Relaxed structures: Nb6CN2

One point defect at a time was put into Nb6CN2: C vacancy; N vacancy; C interstitial. The perfect cell has 36 atoms. Its lattice was held, and the atoms relaxed.

Nb6CN2 (P-3m1), relaxed in PBEsol (Quantum ESPRESSO):
{"group": "P-3m1", "cell": {"a": 3.114, "c": 14.514}, "sites": [["C", "1b", 0, 0, 0.5], ["N", "2c", 0, 0, 0.1655], ["Nb", "2d", "1/3", "2/3", 0.0838], ["Nb", "2d", "1/3", "2/3", 0.4154], ["Nb", "2d", "1/3", "2/3", 0.7536]]}

A neutral C vacancy in Nb6CN2 (P-3m1), 36-atom cell, relaxed in PBEsol (Quantum ESPRESSO):
{"group": "P-3m1", "cell": {"a": 6.229, "c": 14.514}, "sites": [["C", "3f", 0, 0.5, 0.5], ["N", "2c", 0, 0, 0.1654], ["N", "6i", 0.0003, 0.5001, 0.1661], ["Nb", "2d", "1/3", "2/3", 0.0834], ["Nb", "2d", "1/3", "2/3", 0.4161], ["Nb", "2d", "1/3", "2/3", 0.7517], ["Nb", "6i", 0.1663, 0.3325, 0.2465], ["Nb", "6i", 0.1669, 0.3337, 0.916], ["Nb", "6i", 0.169, 0.338, 0.5856]]}

A neutral N vacancy in Nb6CN2 (P-3m1), 36-atom cell, relaxed in PBEsol (Quantum ESPRESSO):
{"group": "P3m1", "cell": {"a": 6.229, "c": 14.514}, "sites": [["C", "1a", 0, 0, 0.5007], ["C", "3d", 0, 0.5, 0.4997], ["N", "1a", 0, 0, 0.8342], ["N", "3d", 0.0002, 0.5001, 0.1654], ["N", "3d", 0.0006, 0.5003, 0.835], ["Nb", "1b", "1/3", "2/3", 0.0842], ["Nb", "1b", "1/3", "2/3", 0.4138], ["Nb", "1b", "1/3", "2/3", 0.7526], ["Nb", "1c", "2/3", "1/3", 0.2456], ["Nb", "1c", "2/3", "1/3", 0.5849], ["Nb", "1c", "2/3", "1/3", 0.9177], ["Nb", "3d", 0.1664, 0.3328, 0.9161], ["Nb", "3d", 0.167, 0.3339, 0.5848], ["Nb", "3d", 0.1678, 0.3356, 0.2477], ["Nb", "3d", 0.3327, 0.1663, 0.4158], ["Nb", "3d", 0.3341, 0.167, 0.7533], ["Nb", "3d", 0.3366, 0.1683, 0.0823]]}

A neutral C interstitial in Nb6CN2 (P-3m1), 36-atom cell, relaxed in PBEsol (Quantum ESPRESSO):
{"group": "P3m1", "cell": {"a": 6.229, "c": 14.514}, "sites": [["C", "1a", 0, 0, 0.3314], ["C", "1a", 0, 0, 0.5097], ["C", "3d", 0.0036, 0.5018, 0.5018], ["N", "1a", 0, 0, 0.1541], ["N", "1a", 0, 0, 0.8345], ["N", "3d", 0.0009, 0.5005, 0.8346], ["N", "3d", 0.0016, 0.5008, 0.1639], ["Nb", "1b", "1/3", "2/3", 0.0804], ["Nb", "1b", "1/3", "2/3", 0.4156], ["Nb", "1b", "1/3", "2/3", 0.7539], ["Nb", "1c", "2/3", "1/3", 0.2454], ["Nb", "1c", "2/3", "1/3", 0.5852], ["Nb", "1c", "2/3", "1/3", 0.9153], ["Nb", "3d", 0.1637, 0.3275, 0.2447], ["Nb", "3d", 0.1665, 0.3331, 0.9159], ["Nb", "3d", 0.1677, 0.3354, 0.5868], ["Nb", "3d", 0.3282, 0.1641, 0.4186], ["Nb", "3d", 0.3335, 0.1668, 0.754], ["Nb", "3d", 0.3356, 0.1678, 0.0815]]}
